Sr4FeNbO8 (Cmmm)

The starting structure is that of Sr4CoNbO8 (Cmmm), with Co replaced by Fe.

Method
VASP relaxed the atoms and the lattice in PBE+U, with PBE PAW potentials (O, Fe_pv, Sr_sv, Nb_pv), a 520 eV cutoff, Gaussian smearing of 0.05 eV, U = 5.3 eV on Fe d and 4×3×3 k-points along the computed cell's own vectors. r2SCAN was run once at that geometry, with no U, from the same starting spins. The spins are collinear and spin–orbit coupling is left out, so no moment has an orbital part. An atom's moment is the part within a sphere round it, so the atoms' moments needn't add up to the cell's. In a test, such moments on V to Ni lay typically 0.2 to 0.4 μB from measured ordered moments. In a test, a search of spin orders like the one below ended with antiparallel spins for three in four known antiferromagnets, and with parallel ones for seven in eight ferromagnets.

Computing times, on virtual CPUs of a shared server
Method | k-points | Work | Runs | Total CPU time
PBE+U (VASP) | 4×3×3 | 1 cell of 28 atoms, relaxed | 9 | 8.3 h
r2SCAN (VASP) | 4×3×3 | 1 cell of 28 atoms, fixed geometry | 1 | 1.9 h
A total includes any relaxation, mostly from another method's geometry, and further runs for band edges, spin states, other properties or references, whose cells and meshes can differ.

The PBE+U formation energy is against the pure elements, each relaxed by the same method but with no U on Fe. It includes the fitted corrections of Wang et al. (2021) that the Materials Project uses: −0.687 eV for each O and −2.256 eV for each Fe. In a test on known compounds, such values lay typically 0.05 eV per atom from measured enthalpies, and over 0.18 in one case of ten. It doesn't show whether the crystal is stable against other compounds.

Structure
The crystal is orthorhombic (Cmmm). Its 28-atom cell in extended XYZ format, in Å:
28
Lattice="-2.8274 6.3796 0 -5.6549 0 -5.6497 -5.6549 0 5.6497" pbc="T T T"
O -11.31 2.061 0
O -8.482 2.056 2.825
O -5.655 4.323 -2.825
O -8.482 4.319 0
O -7.073 0 4.224
O -4.236 0 -4.224
O -4.236 0 -1.425
O -7.073 0 1.425
O -5.655 2.061 0
O -8.482 2.056 -2.825
O -5.655 4.323 2.825
O -2.827 4.319 0
O -7.073 0 -1.425
O -4.236 0 1.425
O -4.236 0 4.224
O -7.073 0 -4.224
Fe 0 0 0
Fe -5.655 0 0
Sr -11.31 4.491 0
Sr -8.482 4.534 2.825
Sr -5.655 1.846 -2.825
Sr -8.482 1.889 0
Sr -5.655 4.491 0
Sr -8.482 4.534 -2.825
Sr -5.655 1.846 2.825
Sr -2.827 1.889 0
Nb -2.827 0 -2.825
Nb -2.827 0 2.825

Spin moments in μB, in the same order of atoms:
PBE+U: 0.11 0.00 0.00 −0.11 0.07 0.07 −0.07 −0.07 −0.11 0.00 0.00 0.11 −0.07 −0.07 0.07 0.07 4.29 −4.29 0.01 0.00 0.00 −0.01 −0.01 0.00 0.00 0.01 0.00 0.00
r2SCAN: 0.15 0.00 0.00 −0.15 0.08 0.08 −0.08 −0.08 −0.15 0.00 0.00 0.15 −0.08 −0.08 0.08 0.08 4.12 −4.12 0.01 0.00 0.00 −0.01 −0.01 0.00 0.00 0.01 0.00 0.00

Results
Property | Method and value
Net spin moment of the 28-atom cell | PBE+U gives 0.00 μB, r2SCAN gives 0.00 μB
Formation energy | PBE+U gives −2.988 eV/atom
Volume | PBE+U gives 14.56 Å³ per atom

In PBE+U the state given has antiparallel spins that cancel, and a gap at the computed k-points. Its spins started with sizes of 5 μB on Fe. The cell was doubled to hold this order. The crystal was first relaxed from a start with parallel spins, and two other patterns of signs were then tried at that geometry. The lower lay 4 meV per atom of Fe below the first state, so it was relaxed in its turn and is the one given. The first had parallel spins, with a net moment of 10.00 μB for this cell. So small a difference leaves the true order open. The relaxation kept the symmetry of the atoms and their starting spins. Any distortions of under 0.02 Å were then averaged out.